Relaxed structures: FeRhSe2

Sheets with different numbers of (001) layers were taken from layered FeRhSe2, stacked as in the bulk. Each sheet stands free in vacuum, and its atoms and in-plane lattice relaxed.

FeRhSe2 (P-4m2), relaxed in r2SCAN+D3(BJ):
{"group": "P-4m2", "cell": {"a": 3.795, "c": 5.307}, "sites": [["Fe", "1a", 0, 0, 0], ["Rh", "1b", 0.5, 0.5, 0], ["Se", "2g", 0, 0.5, 0.2637]]}

A sheet of FeRhSe2 (P-4m2), 1 layer, relaxed in r2SCAN+D3(BJ):
4
Lattice="3.7921 0 0 0 3.7921 0 0 0 15.8749" pbc="T T F"
Se 1.896 0 6.531
Fe 0 0 7.937
Rh 1.896 1.896 7.937
Se 0 1.896 9.344

A sheet of FeRhSe2 (P-4m2), 1 layer, relaxed in rVV10:
4
Lattice="3.8559 0 0 0 3.8559 0 0 0 15.8749" pbc="T T F"
Se 1.928 0 6.494
Fe 0 0 7.937
Rh 1.928 1.928 7.937
Se 0 1.928 9.38

A sheet of FeRhSe2 (P-4m2), 2 layers, relaxed in r2SCAN+D3(BJ):
8
Lattice="3.7927 0 0 0 3.7927 0 0 0 21.2512" pbc="T T F"
Se 1.896 0 6.547
Fe 0 0 7.949
Rh 1.896 1.896 7.951
Se 0 1.896 9.355
Se 1.896 0 11.896
Fe 0 0 13.303
Rh 1.896 1.896 13.3
Se 0 1.896 14.705

A sheet of FeRhSe2 (P-4m2), 2 layers, relaxed in rVV10:
8
Lattice="3.8588 0 0 0 3.8588 0 0 0 21.2512" pbc="T T F"
Se 1.929 0 6.487
Fe 0 0 7.924
Rh 1.929 1.929 7.927
Se 0 1.929 9.37
Se 1.929 0 11.882
Fe 0 0 13.327
Rh 1.929 1.929 13.324
Se 0 1.929 14.764

A sheet of FeRhSe2 (P-4m2), 3 layers, relaxed in r2SCAN+D3(BJ):
12
Lattice="3.7928 0 0 0 3.7928 0 0 0 26.6276" pbc="T T F"
Se 1.896 0 6.573
Fe 0 0 7.974
Rh 1.896 1.896 7.977
Se 0 1.896 9.38
Se 1.896 0 11.912
Fe 0 0 13.314
Rh 1.896 1.896 13.314
Se 0 1.896 14.715
Se 1.896 0 17.247
Fe 0 0 18.653
Rh 1.896 1.896 18.65
Se 0 1.896 20.055

A sheet of FeRhSe2 (P-4m2), 3 layers, relaxed in rVV10:
12
Lattice="3.8605 0 0 0 3.8605 0 0 0 26.6276" pbc="T T F"
Se 1.93 0 6.484
Fe 0 0 7.92
Rh 1.93 1.93 7.923
Se 0 1.93 9.365
Se 1.93 0 11.874
Fe 0 0 13.314
Rh 1.93 1.93 13.314
Se 0 1.93 14.754
Se 1.93 0 17.263
Fe 0 0 18.707
Rh 1.93 1.93 18.705
Se 0 1.93 20.143
